Relaxed structures: FeCoSi

Biaxial strain was applied to FeCoSi in the (010) plane. Positive strain is tensile. The atoms and the rest of the lattice relaxed, so that the only stress is the imposed one.

FeCoSi (Pnma), spin-polarized, relaxed in PBEsol:
{"group": "Pnma", "cell": {"a": 4.8, "b": 3.718, "c": 7.034}, "sites": [["Co", "4c", 0.1775, 0.25, 0.4351], ["Fe", "4c", 0.0421, 0.25, 0.7727], ["Si", "4c", 0.1999, 0.25, 0.104]]}

FeCoSi (Pnma), -1.2% biaxial strain in the (010) plane, spin-polarized, relaxed in PBEsol (doubtful: the cells may be in different spin or electronic states, so their differences needn't come from the stated change):
{"group": "Pnma", "cell": {"a": 4.742, "b": 3.705, "c": 6.95}, "sites": [["Co", "4c", 0.1744, 0.25, 0.4368], ["Fe", "4c", 0.0397, 0.25, 0.7776], ["Si", "4c", 0.1965, 0.25, 0.1055]]}

FeCoSi (Pnma), +1.2% biaxial strain in the (010) plane, spin-polarized, relaxed in PBEsol:
{"group": "Pnma", "cell": {"a": 4.857, "b": 3.684, "c": 7.119}, "sites": [["Co", "4c", 0.1763, 0.25, 0.4352], ["Fe", "4c", 0.0447, 0.25, 0.7726], ["Si", "4c", 0.2017, 0.25, 0.1053]]}

FeCoSi (Pnma), +2.4% biaxial strain in the (010) plane, spin-polarized, relaxed in PBEsol:
{"group": "Pnma", "cell": {"a": 4.915, "b": 3.646, "c": 7.203}, "sites": [["Co", "4c", 0.1749, 0.25, 0.4351], ["Fe", "4c", 0.0473, 0.25, 0.7729], ["Si", "4c", 0.204, 0.25, 0.1067]]}

FeCoSi (Pnma), +2.4% biaxial strain in the (010) plane, other dimensions held, spin-polarized, relaxed in PBEsol:
{"group": "Pnma", "cell": {"a": 4.915, "b": 3.718, "c": 7.203}, "sites": [["Co", "4c", 0.1782, 0.25, 0.4351], ["Fe", "4c", 0.0464, 0.25, 0.7716], ["Si", "4c", 0.2053, 0.25, 0.1056]]}
